Relaxed structures: MoSe2

One point defect at a time was put into strained MoSe2: Se vacancy; Mo-on-Se antisite; Mo vacancy. The perfect cell has 24 atoms. Its lattice was held, and the atoms relaxed.

MoSe2 (P63/mmc), under +3.6% of biaxial strain in the (0001) plane, relaxed in rev-vdW-DF2 (VASP):
{"group": "P6_3/mmc", "cell": {"a": 3.396, "c": 12.847}, "sites": [["Mo", "2d", "1/3", "2/3", 0.75], ["Se", "4f", "1/3", "2/3", 0.1219]]}

A neutral Se vacancy in MoSe2 (P63/mmc), under +3.6% of biaxial strain in the (0001) plane, 24-atom cell, relaxed in rev-vdW-DF2 (VASP):
{"group": "P3m1", "cell": {"a": 6.792, "c": 12.847}, "sites": [["Mo", "1a", 0, 0, 0.2494], ["Mo", "1c", "2/3", "1/3", 0.7499], ["Mo", "3d", 0.0001, 0.5, 0.2491], ["Mo", "3d", 0.1642, 0.3284, 0.7507], ["Se", "1a", 0, 0, 0.6243], ["Se", "1c", "2/3", "1/3", 0.1211], ["Se", "1c", "2/3", "1/3", 0.3772], ["Se", "3d", 0.0061, 0.503, 0.6229], ["Se", "3d", 0.1664, 0.3328, 0.1211], ["Se", "3d", 0.1667, 0.3334, 0.3774], ["Se", "3d", 0.5011, 0.0022, 0.878]]}

A neutral Mo-on-Se antisite in MoSe2 (P63/mmc), under +3.6% of biaxial strain in the (0001) plane, 24-atom cell, spin-polarized, relaxed in rev-vdW-DF2 (VASP):
{"group": "P3m1", "cell": {"a": 6.792, "c": 12.847}, "sites": [["Mo", "1a", 0, 0, 0.2474], ["Mo", "1a", 0, 0, 0.8945], ["Mo", "1c", "2/3", "1/3", 0.7537], ["Mo", "3d", 0.1619, 0.3238, 0.7534], ["Mo", "3d", 0.5005, 0.001, 0.2448], ["Se", "1a", 0, 0, 0.6225], ["Se", "1c", "2/3", "1/3", 0.1168], ["Se", "1c", "2/3", "1/3", 0.3736], ["Se", "3d", 0.1645, 0.329, 0.1171], ["Se", "3d", 0.1675, 0.3351, 0.374], ["Se", "3d", 0.5005, 0.001, 0.6258], ["Se", "3d", 0.5022, 0.0044, 0.882]]}

A neutral Mo vacancy in MoSe2 (P63/mmc), under +3.6% of biaxial strain in the (0001) plane, 24-atom cell, spin-polarized, relaxed in rev-vdW-DF2 (VASP):
{"group": "P-6m2", "cell": {"a": 6.792, "c": 12.847}, "sites": [["Mo", "1c", "1/3", "2/3", 0], ["Mo", "3j", 0.3334, 0.1667, 0], ["Mo", "3k", 0.5023, 0.0047, 0.5], ["Se", "2g", 0, 0, 0.128], ["Se", "2h", "1/3", "2/3", 0.3731], ["Se", "6n", 0, 0.5, 0.1282], ["Se", "6n", 0.3356, 0.1678, 0.3732]]}
